Computed properties of GaBiS2 (R-3m)

GaBiS2 was modelled from GaBiTe2 (R-3m) by replacing Te by S.

How was it computed?
The geometry is from r2SCAN (VASP, 450 eV cutoff) under symmetry constraints. Values from PBEsol (GPAW) and the machine-learned potential MACE-MPA-0 follow a separate relaxation.

Computing times, on virtual CPUs of a shared Intel Xeon server
Method | k-points | One run
r2SCAN (VASP) | 9×9×9 | not given
r2SCAN (GPAW) | 9×9×9 | 3.8 min on 6 CPUs
PBEsol (GPAW) | 9×9×9 | 1.9 min on 2 CPUs
rSCAN (GPAW) | 9×9×9 | 10 min on 2 CPUs
HSE06 (VASP) | 5×5×5 | not given
MACE-MPA-0 | n/a | under 1 s on 1 CPU
One run is the wall time to compute the 4-atom cell from scratch, at fixed geometry with those k-points, plus any analysis of its bands, orbitals and charges, which differs between methods.

The formation energy's elemental references include the S8 molecule.

Where are the atoms?
The crystal is trigonal (R-3m). Its primitive cell in extended XYZ format, in Å:
4
Lattice="-4.071 0 0 2.0355 -3.5255 0 2.0355 1.1752 6.6408" pbc="T T T"
Ga 2.035 -1.175 3.32
S 0 0 5.019
S 0 -2.35 1.621
Bi 0 0 0

Ga has 6 S at 2.90 Å; Bi has 6 S at 2.86 Å.

What does the calculation predict?
Property | Method and value
Formation energy (eV/atom) | r2SCAN gives −0.319, PBEsol gives −0.360, MACE-MPA-0 gives −0.296
Volume per atom (Å³) | r2SCAN gives 23.83, PBEsol gives 22.51, MACE-MPA-0 gives 25.01
Bulk modulus (GPa) | MACE-MPA-0 gives 43

It has no band gap in r2SCAN. GAM typically makes a semiconductor's gap 0.7 eV too narrow. GAM in the program VASP disagrees on the band gap, giving 0.51 eV. Local-orbital LDA in the program SIESTA disagrees on the formation energy, giving −0.484 eV/atom.

What is known of its stability?
At 0 K, local-orbital LDA in the program SIESTA finds no imaginary vibration at the zone centre, though MACE-MPA-0 finds it unstable, with imaginary vibration in a supercell of 16 atoms (down to 84i cm⁻¹).